Relaxed structures: Fe2CoPd

In Fe2CoPd, every Co atom was replaced by Ru, Rh, Ir or Pt. Each began in the structure of Fe2CoPd, and the atoms and the lattice relaxed within its symmetry.

Fe2RuPd (P4/mmm), spin-polarized, not the ground state, relaxed in PBE (VASP):
{"group": "P4/mmm", "cell": {"a": 2.666, "c": 7.414}, "sites": [["Fe", "2g", 0, 0, 0.2579], ["Pd", "1c", 0.5, 0.5, 0], ["Ru", "1d", 0.5, 0.5, 0.5]]}

Fe2RuPd (P4/mmm), held on the lattice of Fe2CoPd, spin-polarized, relaxed in PBE (VASP):
{"group": "P4/mmm", "cell": {"a": 2.745, "c": 6.739}, "sites": [["Fe", "2g", 0, 0, 0.2578], ["Pd", "1c", 0.5, 0.5, 0], ["Ru", "1d", 0.5, 0.5, 0.5]]}
